Relaxed structures: WC

A uniaxial stress strained WC along [0001]. Positive strain is tensile. The atoms and the rest of the lattice relaxed, so that the only stress is the imposed one.

WC (P-6m2), -2.4% uniaxial strain along [0001], relaxed in PBEsol (our DFT code):
{"group": "P-6m2", "cell": {"a": 2.912, "c": 2.76}, "sites": [["C", "1f", "2/3", "1/3", 0.5], ["W", "1a", 0, 0, 0]]}

WC (P-6m2), -2.4% uniaxial strain along [0001], relaxed in PBE (VASP):
{"group": "P-6m2", "cell": {"a": 2.933, "c": 2.777}, "sites": [["C", "1f", "2/3", "1/3", 0.5], ["W", "1a", 0, 0, 0]]}

WC (P-6m2), -2.4% uniaxial strain along [0001], relaxed in r2SCAN (our DFT code):
{"group": "P-6m2", "cell": {"a": 2.925, "c": 2.768}, "sites": [["C", "1f", "2/3", "1/3", 0.5], ["W", "1a", 0, 0, 0]]}

WC (P-6m2), -1.2% uniaxial strain along [0001], relaxed in PBEsol (our DFT code):
{"group": "P-6m2", "cell": {"a": 2.905, "c": 2.793}, "sites": [["C", "1f", "2/3", "1/3", 0.5], ["W", "1a", 0, 0, 0]]}

WC (P-6m2), -1.2% uniaxial strain along [0001], relaxed in PBE (VASP):
{"group": "P-6m2", "cell": {"a": 2.926, "c": 2.811}, "sites": [["C", "1f", "2/3", "1/3", 0.5], ["W", "1a", 0, 0, 0]]}

WC (P-6m2), -1.2% uniaxial strain along [0001], relaxed in r2SCAN (our DFT code):
{"group": "P-6m2", "cell": {"a": 2.918, "c": 2.802}, "sites": [["C", "1f", "2/3", "1/3", 0.5], ["W", "1a", 0, 0, 0]]}

WC (P-6m2), +1.2% uniaxial strain along [0001], relaxed in PBEsol (our DFT code):
{"group": "P-6m2", "cell": {"a": 2.892, "c": 2.861}, "sites": [["C", "1f", "2/3", "1/3", 0.5], ["W", "1a", 0, 0, 0]]}

WC (P-6m2), +1.2% uniaxial strain along [0001], relaxed in PBE (VASP):
{"group": "P-6m2", "cell": {"a": 2.912, "c": 2.88}, "sites": [["C", "1f", "2/3", "1/3", 0.5], ["W", "1a", 0, 0, 0]]}

WC (P-6m2), +1.2% uniaxial strain along [0001], relaxed in r2SCAN (our DFT code):
{"group": "P-6m2", "cell": {"a": 2.906, "c": 2.87}, "sites": [["C", "1f", "2/3", "1/3", 0.5], ["W", "1a", 0, 0, 0]]}

WC (P-6m2), +2.4% uniaxial strain along [0001], relaxed in PBEsol (our DFT code):
{"group": "P-6m2", "cell": {"a": 2.886, "c": 2.895}, "sites": [["C", "1f", "2/3", "1/3", 0.5], ["W", "1a", 0, 0, 0]]}

WC (P-6m2), +2.4% uniaxial strain along [0001], relaxed in PBE (VASP):
{"group": "P-6m2", "cell": {"a": 2.905, "c": 2.914}, "sites": [["C", "1f", "2/3", "1/3", 0.5], ["W", "1a", 0, 0, 0]]}

WC (P-6m2), +2.4% uniaxial strain along [0001], other dimensions held, relaxed in PBEsol (our DFT code):
{"group": "P-6m2", "cell": {"a": 2.898, "c": 2.895}, "sites": [["C", "1f", "2/3", "1/3", 0.5], ["W", "1a", 0, 0, 0]]}

WC (P-6m2), +2.4% uniaxial strain along [0001], other dimensions held, relaxed in PBE (VASP):
{"group": "P-6m2", "cell": {"a": 2.918, "c": 2.914}, "sites": [["C", "1f", "2/3", "1/3", 0.5], ["W", "1a", 0, 0, 0]]}
